RbCr4F13 (I-4)

The starting structure is that of CsAs4F13 (I-4), with As replaced by Cr, and Cs replaced by Rb.

Method
VASP relaxed the atoms and the lattice in PBE+U, with PBE PAW potentials (F, Cr_pv, Rb_sv), a 520 eV cutoff, Gaussian smearing of 0.05 eV, U = 3.7 eV on Cr d and 4×4×4 k-points along the computed cell's own vectors. r2SCAN was run once at that geometry, with no U, from the same starting spins. Its potential for Cr has the 3p shell in the core. The spins are collinear and spin–orbit coupling is left out, so no moment has an orbital part. An atom's moment is the part within a sphere round it, so the atoms' moments needn't add up to the cell's. In a test, such moments on V to Ni lay typically 0.2 to 0.4 μB from measured ordered moments. In a test, a search of spin orders like the one below ended with antiparallel spins for three in four known antiferromagnets, and with parallel ones for seven in eight ferromagnets.

Computing times, on virtual CPUs of a shared Intel Xeon server
Method | k-points | Work | Runs | Total CPU time
PBE+U (VASP) | 4×4×4 | 1 cell of 18 atoms, relaxed | 4 | 1.7 h
r2SCAN (VASP) | 4×4×4 | 1 cell of 18 atoms, fixed geometry | 1 | 56 min
A total includes any relaxation, mostly from another method's geometry, and further runs for band edges, spin states, other properties or references, whose cells and meshes can differ.

A machine-learned potential finds that the relaxed structure, once disturbed, distorts and gains about 98 meV per atom or more. The atoms moved far, or the cell changed much in shape, as it relaxed. So its bonds may not be those of the starting structure. The PBE+U formation energy is against the pure elements, each relaxed by the same method but with no U on Cr. It includes the fitted corrections of Wang et al. (2021) that the Materials Project uses: −0.462 eV for each F and −1.999 eV for each Cr. In a test on known compounds, such values lay typically 0.05 eV per atom from measured enthalpies, and over 0.18 in one case of ten. It doesn't show whether the crystal is stable against other compounds.

Results
Property | Method and value
Net spin moment of the 18-atom cell | PBE+U gives 12.00 μB, r2SCAN gives 11.99 μB
Formation energy | PBE+U gives −2.863 eV/atom
Volume | PBE+U gives 14.64 Å³ per atom

In PBE+U the state given has parallel spins, and a gap at the computed k-points. Its spins started with sizes of 4 μB on Cr. The crystal was first relaxed from a start with parallel spins, and two other patterns of signs were then tried at that geometry. The first state is the one given. The nearest other had antiparallel spins that cancel, and lay within 1 meV per atom of Cr of it, above or below. So small a difference leaves the true order open. The relaxation kept the symmetry of the atoms and their starting spins. Any distortions of under 0.02 Å were then averaged out.

Structure
The crystal is tetragonal (I-4). Its 18-atom cell in extended XYZ format, in Å:
18
Lattice="-3.8897 3.8897 4.3537 3.8897 -3.8897 4.3537 3.8897 3.8897 -4.3537" pbc="T T T"
F 0.064 5.098 -0.053
F 1.208 3.826 4.406
F 2.682 0.064 0.053
F 3.826 -1.208 4.301
F 1.603 1.287 6.051
F 0 3.89 2.177
F 2.636 2.896 -0.827
F -0.993 1.254 5.181
F 4.883 2.636 0.827
F 1.254 0.993 3.526
F 2.287 2.603 1.697
F -1.287 1.603 2.656
F 5.176 2.287 -1.697
Cr 2.381 0.126 4.866
Cr 4.015 1.508 -0.512
Cr -0.126 2.381 3.841
Cr 1.508 3.764 0.512
Rb 0 0 0

Spin moments in μB, in the same order of atoms:
PBE+U: 0.00 0.00 0.00 0.00 0.01 −0.02 −0.01 −0.01 −0.01 −0.01 0.01 0.01 0.01 2.92 2.92 2.92 2.92 0.00
r2SCAN: 0.01 0.01 0.01 0.01 0.04 −0.01 0.01 0.01 0.01 0.01 0.04 0.04 0.04 2.86 2.86 2.86 2.86 0.00